Relaxed structures: PdPtCo2O4

In PdPtCo2O4, a fraction x of the Pd atoms was replaced by Ni. Every composition used one cell of 16 atoms with 2 of these sites, and the atoms and the lattice relaxed.

NiPtCo2O4 (P2/m), spin-polarized, relaxed in PBE (VASP):
{"group": "P2/m", "cell": {"a": 4.888, "b": 2.835, "c": 6.066, "beta": 105.6}, "sites": [["Co", "1f", 0, 0.5, 0.5], ["Co", "1g", 0.5, 0, 0.5], ["Ni", "1e", 0.5, 0.5, 0], ["O", "2m", 0.1131, 0, 0.3383], ["O", "2n", 0.3933, 0.5, 0.6758], ["Pt", "1a", 0, 0, 0]]}
